Relaxed structures: CoNi2Sn4

The amount of Al in CoNi2Sn4 was varied, by putting it in place of one Ni atom in cells of 28 and 14 atoms. In each cell the atoms and the lattice relaxed.

CoNi2Sn4 (R-3m), relaxed in HSE06:
{"group": "R-3m", "cell": {"a": 4.032, "c": 26.831}, "sites": [["Co", "3a", 0, 0, 0], ["Ni", "6c", 0, 0, 0.0946], ["Sn", "6c", 0, 0, 0.2012], ["Sn", "6c", 0, 0, 0.3772]]}

CoNi2Sn4 (R-3m), relaxed in HISS:
{"group": "R-3m", "cell": {"a": 4.008, "c": 26.681}, "sites": [["Co", "3a", 0, 0, 0], ["Ni", "6c", 0, 0, 0.095], ["Sn", "6c", 0, 0, 0.201], ["Sn", "6c", 0, 0, 0.3775]]}

Al substituting for Ni in CoNi2Sn4 (R-3m), 12.5% Al, relaxed in r2SCAN:
{"group": "R3m", "cell": {"a": 8.233, "c": 26.532}, "sites": [["Al", "3a", 0, 0, 0.9089], ["Co", "3a", 0, 0, 0.9969], ["Co", "9b", 0.1686, 0.3372, 0.3348], ["Ni", "3a", 0, 0, 0.0933], ["Ni", "9b", 0.0021, 0.501, 0.0948], ["Ni", "9b", 0.0022, 0.5011, 0.9061], ["Sn", "3a", 0, 0, 0.2008], ["Sn", "3a", 0, 0, 0.379], ["Sn", "3a", 0, 0, 0.6227], ["Sn", "3a", 0, 0, 0.7942], ["Sn", "9b", 0.0048, 0.5024, 0.7971], ["Sn", "9b", 0.0151, 0.5075, 0.1984], ["Sn", "9b", 0.1684, 0.3367, 0.7103], ["Sn", "9b", 0.1764, 0.3528, 0.9599]]}

Al substituting for Ni in CoNi2Sn4 (R-3m), 12.5% Al, relaxed in PBEsol:
{"group": "R3m", "cell": {"a": 8.191, "c": 26.426}, "sites": [["Al", "3a", 0, 0, 0.0914], ["Co", "3a", 0, 0, 0.0032], ["Co", "9b", 0.0041, 0.502, 0.9984], ["Ni", "3a", 0, 0, 0.907], ["Ni", "9b", 0.1678, 0.3355, 0.2386], ["Ni", "9b", 0.1678, 0.3355, 0.4268], ["Sn", "3a", 0, 0, 0.2058], ["Sn", "3a", 0, 0, 0.3769], ["Sn", "3a", 0, 0, 0.621], ["Sn", "3a", 0, 0, 0.7989], ["Sn", "9b", 0.0035, 0.5017, 0.6233], ["Sn", "9b", 0.0195, 0.5097, 0.3735], ["Sn", "9b", 0.1693, 0.3387, 0.5366], ["Sn", "9b", 0.1749, 0.3497, 0.1348]]}

Al substituting for Ni in CoNi2Sn4 (R-3m), 12.5% Al, relaxed in HSE06:
{"group": "R3m", "cell": {"a": 8.172, "c": 26.699}, "sites": [["Al", "3a", 0, 0, 0.9094], ["Co", "3a", 0, 0, 0.996], ["Co", "9b", 0.1687, 0.3375, 0.335], ["Ni", "3a", 0, 0, 0.0935], ["Ni", "9b", 0.0026, 0.5013, 0.0954], ["Ni", "9b", 0.003, 0.5015, 0.9056], ["Sn", "3a", 0, 0, 0.2006], ["Sn", "3a", 0, 0, 0.3789], ["Sn", "3a", 0, 0, 0.623], ["Sn", "3a", 0, 0, 0.7941], ["Sn", "9b", 0.0049, 0.5024, 0.7968], ["Sn", "9b", 0.0154, 0.5077, 0.1982], ["Sn", "9b", 0.1684, 0.3368, 0.7102], ["Sn", "9b", 0.1775, 0.355, 0.9602]]}

Al substituting for Ni in CoNi2Sn4 (R-3m), 12.5% Al, relaxed in HISS:
{"group": "R3m", "cell": {"a": 8.121, "c": 26.567}, "sites": [["Al", "3a", 0, 0, 0.0903], ["Co", "3a", 0, 0, 0.0041], ["Co", "9b", 0.0043, 0.5022, 0.9984], ["Ni", "3a", 0, 0, 0.9061], ["Ni", "9b", 0.168, 0.3361, 0.2377], ["Ni", "9b", 0.1683, 0.3366, 0.4282], ["Sn", "3a", 0, 0, 0.2058], ["Sn", "3a", 0, 0, 0.3774], ["Sn", "3a", 0, 0, 0.6211], ["Sn", "3a", 0, 0, 0.7997], ["Sn", "9b", 0.0032, 0.5016, 0.6227], ["Sn", "9b", 0.0224, 0.5112, 0.3731], ["Sn", "9b", 0.169, 0.3379, 0.5363], ["Sn", "9b", 0.1742, 0.3483, 0.1354]]}

Al substituting for Ni in CoNi2Sn4 (R-3m), 25% Al, relaxed in r2SCAN:
14
Lattice="-2.0844 -3.6102 0 2.0844 -3.6102 0 -2.0844 -1.2034 17.6665" pbc="T T T"
Sn 0 -4.814 0.733
Al -2.084 -3.61 2.363
Sn 0 -2.407 3.758
Sn -2.084 -3.61 5.634
Ni 0 -2.407 6.402
Sn 0 -4.814 7.831
Co -2.084 -6.017 8.88
Sn -2.084 -3.61 10.067
Ni -2.084 -6.017 11.37
Sn 0 -4.814 12.312
Sn -2.084 -6.017 14.11
Ni 0 -4.814 15.093
Sn -2.084 -3.61 16.319
Co 0 -4.814 17.626

Al substituting for Ni in CoNi2Sn4 (R-3m), 25% Al, relaxed in PBEsol:
14
Lattice="-2.0742 -3.5925 0 2.0742 -3.5925 0 -2.0742 -1.1975 17.5929" pbc="T T T"
Sn 0 -4.79 0.735
Al -2.074 -3.593 2.344
Sn 0 -2.395 3.745
Sn -2.074 -3.593 5.623
Ni 0 -2.395 6.384
Sn 0 -4.79 7.805
Co -2.074 -5.988 8.844
Sn -2.074 -3.593 10.022
Ni -2.074 -5.988 11.317
Sn 0 -4.79 12.255
Sn -2.074 -5.988 14.054
Ni 0 -4.79 15.029
Sn -2.074 -3.593 16.251
Co 0 -4.79 17.538

Al substituting for Ni in CoNi2Sn4 (R-3m), 25% Al, relaxed in HSE06:
14
Lattice="-2.0758 -3.5954 0 2.0758 -3.5954 0 -2.0758 -1.1985 17.6704" pbc="T T T"
Sn 0 -4.794 0.697
Al -2.076 -3.595 2.361
Sn 0 -2.397 3.761
Sn -2.076 -3.595 5.644
Ni 0 -2.397 6.379
Sn 0 -4.794 7.842
Co -2.076 -5.992 8.877
Sn -2.076 -3.595 10.065
Ni -2.076 -5.992 11.393
Sn 0 -4.794 12.314
Sn -2.076 -5.992 14.111
Ni 0 -4.794 15.098
Sn -2.076 -3.595 16.327
Co 0 -4.794 17.658

Al substituting for Ni in CoNi2Sn4 (R-3m), 25% Al, relaxed in HISS:
14
Lattice="-2.0641 -3.5752 0 2.0641 -3.5752 0 -2.0641 -1.1917 17.5721" pbc="T T T"
Sn 0 -4.767 0.681
Al -2.064 -3.575 2.347
Sn 0 -2.383 3.746
Sn -2.064 -3.575 5.605
Ni 0 -2.383 6.337
Sn 0 -4.767 7.798
Co -2.064 -5.959 8.831
Sn -2.064 -3.575 10.016
Ni -2.064 -5.959 11.341
Sn 0 -4.767 12.251
Sn -2.064 -5.959 14.029
Ni 0 -4.767 15.008
Sn -2.064 -3.575 16.234
Co 0 -4.767 17.566
